Crystal record: ZrFeRhTl (F-43m)

ZrFeRhTl was modelled from ZrFeRhGa (F-43m) by replacing Ga by Tl.

How was it computed?
r2SCAN: meta-GGA DFT (VASP), gave the structure
PBEsol: plane-wave DFT (GPAW), relaxed for itself
RPA@r2SCAN: random-phase approximation (VASP), at the r2SCAN geometry

Computing times, on virtual CPUs of a shared Intel Xeon server
Method | k-points | One run
r2SCAN (VASP) | 11×11×11 | not given
r2SCAN (GPAW) | 11×11×11 | 4.5 min on 2 CPUs
PBEsol (GPAW) | 11×11×11 | 78 s on 4 CPUs
SCAN (GPAW) | 11×11×11 | 2.7 min on 4 CPUs
HSE06 (VASP) | 10×10×10 | not given
RPA@r2SCAN (VASP) | n/a | not given
One run is the wall time to compute the 4-atom cell from scratch, at fixed geometry with those k-points, plus any analysis of its bands, orbitals and charges, which differs between methods. HSE06 (VASP) takes its exact exchange from every second k-point along each axis. The RPA's time for a cell covers about twenty starts of its program, on the primitive cell and several k-meshes, which count as one run.

The properties listed below are for a state with no moment on Fe. The RPA's numerical error is about 5 meV per atom in a crystal with a clear gap and 15 in one without, or at times three times that, so it doesn't resolve smaller differences. Its formation energies count from magnetic elements whose own energies can be 0.1 to 0.2 eV per atom off. The density of states is a broadened average over interpolated bands, and can be 20% or more from the value at the Fermi level itself.

What does the calculation predict?
Property | Method and value
Formation energy (eV/atom) | r2SCAN gives −0.084, PBEsol gives −0.217, RPA@r2SCAN gives −0.216
Volume per atom (Å³) | r2SCAN gives 16.41, PBEsol gives 16.05
Bulk modulus (GPa) | r2SCAN gives 174, PBEsol gives 181
Density of states at E_F (states/eV per atom) | r2SCAN gives 0.29, PBEsol gives 0.31
Shear modulus (GPa) | r2SCAN gives 80, PBEsol gives 75
Debye temperature from elasticity (K) | r2SCAN gives 345, PBEsol gives 334

It has no band gap in r2SCAN, and the states at the Fermi level are mainly Fe d and Rh d. The machine-learned potential MACE-MPA-0 disagrees on the shear modulus, giving 46 GPa.

What is known of its stability?
At 0 K, PBEsol finds no imaginary vibration at the zone centre.

Where are the atoms?
{"space_group": "F-43m (No. 216)", "abc_angstrom": [6.403, 6.403, 6.403], "angles": [90, 90, 90], "sites": [["Fe", "4c", 0.25, 0.25, 0.25], ["Tl", "4b", 0, 0, 0.5], ["Zr", "4a", 0, 0, 0], ["Rh", "4d", 0.25, 0.25, 0.75]]}